Relaxed structures: Ga5AlNP5

One point defect at a time was put into Ga5AlNP5: P-on-Ga antisite (site 4 of 5); Ga vacancy (site 5 of 5); Li interstitial. The perfect cell has 24 atoms. Its lattice was held, and the atoms relaxed.

Ga5AlNP5 (Pm), relaxed in r2SCAN+D3(BJ):
{"group": "Pm", "cell": {"a": 5.235, "b": 3.736, "c": 11.275, "beta": 90.0}, "sites": [["Al", "1b", 0.4882, 0.5, 0.4947], ["Ga", "1a", 0.9842, 0, 0.3073], ["Ga", "1a", 0.9842, 0, 0.0253], ["Ga", "1a", 0.987, 0, 0.6672], ["Ga", "1b", 0.4871, 0.5, 0.8388], ["Ga", "1b", 0.5589, 0.5, 0.1665], ["N", "1a", 0.7586, 0, 0.1665], ["P", "1a", 0.7489, 0, 0.8444], ["P", "1a", 0.7505, 0, 0.489], ["P", "1b", 0.2459, 0.5, 0.6672], ["P", "1b", 0.2528, 0.5, 0.3196], ["P", "1b", 0.2534, 0.5, 0.0135]]}

A neutral P-on-Ga antisite (site 4 of 5) in Ga5AlNP5 (Pm), 24-atom cell, relaxed in r2SCAN:
24
Lattice="5.2612 -3.7523 0.0005 -5.2612 -3.7523 -0.0005 -0.0011 -3.7523 -11.3246" pbc="T T T"
P -1.369 -9.358 -11.174
P -1.369 -5.651 -11.174
Ga 0.075 -7.505 -11.072
Ga 0.017 -3.752 -10.918
N 1.308 -7.505 -9.548
N -4.012 -7.505 -9.382
Ga -2.943 -5.638 -9.429
Ga 2.318 -5.619 -9.428
Ga 0.184 -7.505 -7.936
Ga 0.06 -3.752 -7.801
P -1.283 -5.672 -7.736
P 3.978 -5.585 -7.736
P 1.426 -7.505 -5.979
Al -2.538 -5.648 -5.783
Al 2.723 -5.609 -5.782
P 1.317 -3.752 -5.774
Ga 0.089 -3.752 -3.779
P -1.293 -5.696 -3.73
P 3.968 -5.561 -3.729
P 0.086 -7.505 -3.618
Ga -2.62 -5.624 -1.808
Ga 2.641 -5.633 -1.808
P 1.294 -3.752 -1.782
P -4.073 -3.752 -1.64

A neutral P-on-Ga antisite (site 4 of 5) in Ga5AlNP5 (Pm), 24-atom cell, relaxed in PBEsol:
24
Lattice="5.2445 -3.7441 0.0009 -5.2445 -3.7441 -0.0009 -0.002 -3.7441 -11.3031" pbc="T T T"
P -1.345 -9.356 -11.136
P -1.345 -5.621 -11.136
Ga 0.07 -7.488 -11.049
Ga 0.063 -3.744 -10.916
N 1.278 -7.488 -9.498
N -3.981 -7.488 -9.359
Ga -2.959 -5.618 -9.419
Ga 2.285 -5.614 -9.418
Ga 0.103 -7.488 -7.922
Ga 0.066 -3.744 -7.796
P -1.322 -5.627 -7.715
P 3.923 -5.606 -7.714
P 1.296 -7.488 -5.895
P 1.304 -3.744 -5.767
Al -2.555 -5.624 -5.742
Al 2.689 -5.609 -5.741
P -1.262 -5.677 -3.753
P 3.982 -5.556 -3.752
Ga 0.099 -3.744 -3.766
P 0.147 -7.488 -3.728
Ga -2.568 -5.623 -1.802
Ga 2.677 -5.61 -1.802
P 1.306 -3.744 -1.771
P -3.978 -3.744 -1.644

A neutral P-on-Ga antisite (site 4 of 5) in Ga5AlNP5 (Pm), 24-atom cell, relaxed in r2SCAN+D3(BJ):
24
Lattice="5.2345 -3.7364 0.0001 -5.2345 -3.7364 -0.0001 -0.0002 -3.7364 -11.2753" pbc="T T T"
P -1.362 -9.318 -11.124
P -1.362 -5.627 -11.124
Ga 0.075 -7.473 -11.026
Ga 0.016 -3.736 -10.869
N 1.306 -7.473 -9.508
Ga -2.933 -5.614 -9.388
Ga 2.302 -5.595 -9.387
N -3.987 -7.473 -9.339
Ga 0.181 -7.473 -7.903
Ga 0.06 -3.736 -7.765
P -1.278 -5.647 -7.704
P 3.956 -5.562 -7.704
P 1.409 -7.473 -5.946
Al -2.524 -5.624 -5.755
Al 2.71 -5.586 -5.755
P 1.31 -3.736 -5.749
Ga 0.089 -3.736 -3.764
P -1.282 -5.675 -3.716
P 3.953 -5.534 -3.716
P 0.096 -7.473 -3.603
Ga -2.604 -5.6 -1.803
Ga 2.63 -5.609 -1.802
P 1.288 -3.736 -1.776
P -4.052 -3.736 -1.63

A neutral Ga vacancy (site 5 of 5) in Ga5AlNP5 (Pm), 24-atom cell, spin-polarized, relaxed in r2SCAN:
23
Lattice="5.2612 -3.7523 0.0005 -5.2612 -3.7523 -0.0005 -0.0011 -3.7523 -11.3246" pbc="T T T"
P -1.346 -9.381 -11.282
P -1.317 -5.628 -11.176
Ga -5.146 -7.505 -11.1
Ga 0.115 -7.505 -11.099
N -4.002 -7.511 -9.46
N 1.26 -7.498 -9.46
Ga 2.295 -5.628 -9.519
Ga -2.93 -5.628 -9.436
Ga 0.081 -7.493 -7.855
Ga 0.081 -3.764 -7.855
P 3.931 -5.628 -7.777
P -1.36 -5.628 -7.651
P 1.287 -7.498 -5.769
Al 2.683 -5.628 -5.751
P 1.287 -3.759 -5.769
Al -2.577 -5.628 -5.605
P 3.983 -5.628 -3.796
Ga 0.046 -7.467 -3.705
Ga 0.046 -3.79 -3.705
P -1.416 -5.628 -3.543
Ga 2.715 -5.628 -1.842
P -3.845 -3.825 -1.782
P 1.416 -3.68 -1.781

A neutral Ga vacancy (site 5 of 5) in Ga5AlNP5 (Pm), 24-atom cell, spin-polarized, relaxed in PBEsol (doubtful):
23
Lattice="5.2445 -3.7441 0.0009 -5.2445 -3.7441 -0.0009 -0.002 -3.7441 -11.3031" pbc="T T T"
Ga -5.151 -7.451 -11.11
Ga 0.094 -7.526 -11.109
P -1.312 -5.616 -11.136
Ga 2.302 -5.616 -9.603
N -3.997 -7.47 -9.468
N 1.247 -7.506 -9.467
Ga -2.94 -5.616 -9.409
Ga 0.085 -7.479 -7.854
Ga 0.085 -3.753 -7.854
P 3.903 -5.616 -7.808
P -1.359 -5.616 -7.592
P 1.279 -7.49 -5.738
Al 2.685 -5.616 -5.75
P 1.279 -3.742 -5.738
Al -2.535 -5.616 -5.496
P 3.969 -5.616 -3.771
Ga 0.067 -7.451 -3.66
Ga 0.067 -3.782 -3.66
P -1.411 -5.616 -3.335
Ga 2.672 -5.616 -1.816
P -3.77 -3.904 -1.756
P 1.474 -3.584 -1.755
P -1.448 -5.616 -0.235

A neutral Ga vacancy (site 5 of 5) in Ga5AlNP5 (Pm), 24-atom cell, spin-polarized, relaxed in r2SCAN+D3(BJ):
23
Lattice="5.2345 -3.7364 0.0001 -5.2345 -3.7364 -0.0001 -0.0002 -3.7364 -11.2753" pbc="T T T"
Ga -5.121 -7.47 -11.061
Ga 0.114 -7.475 -11.061
P -1.312 -5.605 -11.123
Ga 2.284 -5.605 -9.494
N -3.981 -7.475 -9.423
N 1.254 -7.471 -9.423
Ga -2.921 -5.605 -9.392
Ga 0.079 -7.461 -7.822
P 3.907 -5.605 -7.753
Ga 0.079 -3.748 -7.822
P -1.357 -5.605 -7.609
P 1.277 -7.466 -5.74
Al 2.67 -5.605 -5.731
P 1.277 -3.743 -5.74
Al -2.563 -5.605 -5.563
P 3.96 -5.605 -3.779
Ga 0.053 -7.44 -3.678
Ga 0.053 -3.769 -3.678
P -1.407 -5.605 -3.497
Ga 2.694 -5.605 -1.831
P -3.804 -3.835 -1.771
P 1.431 -3.638 -1.771
P -1.355 -5.605 -0.002

A neutral Li interstitial in Ga5AlNP5 (Pm), 24-atom cell, relaxed in r2SCAN:
25
Lattice="5.2612 -3.7523 0.0005 -5.2612 -3.7523 -0.0005 -0.0011 -3.7523 -11.3246" pbc="T T T"
P -1.368 -9.35 -11.22
P -1.368 -5.659 -11.22
Ga 0.089 -7.505 -11.091
Ga -0.011 -3.752 -11.118
Ga -3.072 -5.746 -9.583
Ga 2.189 -5.511 -9.583
N -4.077 -7.505 -9.524
N 1.236 -7.505 -9.462
Li 2.51 -7.505 -7.98
Ga -0.014 -7.505 -7.916
Ga 0.068 -3.752 -7.899
P -1.394 -5.648 -7.785
P 3.868 -5.609 -7.784
P 1.255 -7.505 -5.833
Al -2.611 -5.646 -5.764
Al 2.65 -5.611 -5.764
P 1.261 -3.752 -5.831
Ga 0.013 -7.505 -3.794
P -1.33 -5.62 -3.824
P 3.931 -5.637 -3.823
Ga 0.041 -3.752 -3.804
Ga -2.596 -5.618 -1.872
Ga 2.665 -5.639 -1.871
P -3.987 -3.752 -1.82
P 1.308 -3.752 -1.82

A neutral Li interstitial in Ga5AlNP5 (Pm), 24-atom cell, relaxed in PBEsol:
25
Lattice="5.2445 -3.7441 0.0009 -5.2445 -3.7441 -0.0009 -0.002 -3.7441 -11.3031" pbc="T T T"
P -1.364 -9.328 -11.192
P -1.364 -5.648 -11.192
Ga 0.09 -7.488 -11.068
Ga -0.014 -3.744 -11.094
Ga -3.071 -5.728 -9.566
Ga 2.174 -5.504 -9.566
N -4.062 -7.488 -9.507
N 1.242 -7.488 -9.446
Li 2.507 -7.488 -7.955
Ga -0.01 -7.488 -7.903
Ga 0.064 -3.744 -7.888
P -1.391 -5.639 -7.781
P 3.854 -5.593 -7.781
P 1.241 -7.488 -5.824
Al -2.602 -5.633 -5.758
Al 2.642 -5.599 -5.757
P 1.249 -3.744 -5.827
Ga 0.015 -7.488 -3.784
P -1.326 -5.606 -3.815
P 3.918 -5.627 -3.814
Ga 0.048 -3.744 -3.797
Ga -2.586 -5.605 -1.865
Ga 2.659 -5.628 -1.864
P -3.978 -3.744 -1.81
P 1.304 -3.744 -1.812

A neutral Li interstitial in Ga5AlNP5 (Pm), 24-atom cell, relaxed in r2SCAN+D3(BJ):
25
Lattice="5.2345 -3.7364 0.0001 -5.2345 -3.7364 -0.0001 -0.0002 -3.7364 -11.2753" pbc="T T T"
P -1.36 -9.31 -11.169
P -1.36 -5.635 -11.169
Ga -0.01 -3.736 -11.07
Ga 0.09 -7.473 -11.043
N -4.053 -7.473 -9.482
Ga -3.057 -5.718 -9.541
Ga 2.177 -5.491 -9.541
N 1.236 -7.473 -9.421
Ga -0.012 -7.473 -7.881
Li 2.5 -7.473 -7.938
Ga 0.067 -3.736 -7.865
P -1.386 -5.625 -7.754
P 3.848 -5.584 -7.754
P 1.245 -7.473 -5.809
P 1.251 -3.736 -5.808
Al -2.598 -5.622 -5.741
Al 2.637 -5.587 -5.741
Ga 0.014 -7.473 -3.777
P -1.324 -5.595 -3.808
P 3.91 -5.614 -3.807
Ga 0.043 -3.736 -3.788
Ga -2.582 -5.594 -1.863
Ga 2.653 -5.615 -1.863
P -3.969 -3.736 -1.81
P 1.301 -3.736 -1.811
